FeCoSi4 (I422)

This crystal was built from FeCoSn4 (I422) by replacing Sn by Si.

The geometry is from PBEsol (our DFT code, 420 eV cutoff) under symmetry constraints. Values from the hybrid HSE06 (our DFT code) and the machine-learned potential PET-OMat-S follow a separate relaxation.

Computing times, on virtual CPUs of a shared AMD EPYC server
Method | k-points | One run
PBEsol (our DFT code) | 10×10×10 | 31 s on 1 CPU
r2SCAN-L (VASP) | 10×10×10 | not given
r2SCAN (our DFT code) | 10×10×10 | 34 s on 1 CPU
HSE06 (our DFT code) | 8×8×8 | 45 s on 4 CPUs
PET-OMat-S | n/a | under 1 s on 1 CPU
One run is the wall time to compute the 6-atom cell from scratch, at fixed geometry with those k-points, plus any analysis of its bands, orbitals and charges, which differs between methods.

The properties listed below are for a state with no moment on Co or Fe. HSE06 tends to make a metal's bands too wide and its moments too large, so a GGA is often nearer to measurement. The density of states is a broadened average over interpolated bands, and can be 20% or more from the value at the Fermi level itself.

The crystal is tetragonal (I422). Its primitive cell in JSON:
{"lattice_angstrom": [[-2.7161, 2.7161, 2.4165], [2.7161, -2.7161, 2.4165], [2.7161, 2.7161, -2.4165]], "species": ["Fe", "Co", "Si", "Si", "Si", "Si"], "fractional": [[0.0, 0.0, 0.0], [0.5, 0.5, 0.0], [0.0913, 0.5913, 0.1826], [0.5913, 0.4087, 0.5], [0.4087, 0.9087, 0.8174], [0.9087, 0.0913, 0.5]]}

At 0 K, PBEsol finds no imaginary vibration at the zone centre.

Formation energy (eV/atom): PBEsol gives −0.441, HSE06 gives 0.015, PET-OMat-S gives −0.294
Volume per atom (Å³): PBEsol gives 11.89, HSE06 gives 11.74, PET-OMat-S gives 12.27
Bulk modulus (GPa): PBEsol gives 198, HSE06 gives 210, PET-OMat-S gives 169
Density of states within 0.4 eV of E_F (states/eV per atom): PBEsol gives 0.56, HSE06 gives 0.32
Shear modulus (GPa): PBEsol gives 116, HSE06 gives 126, PET-OMat-S gives 89
Debye temperature from elasticity (K): PBEsol gives 679, HSE06 gives 704, PET-OMat-S gives 599

It has no band gap in PBEsol, and the states at the Fermi level are mainly Fe d and Co d. It has none in HSE06 either.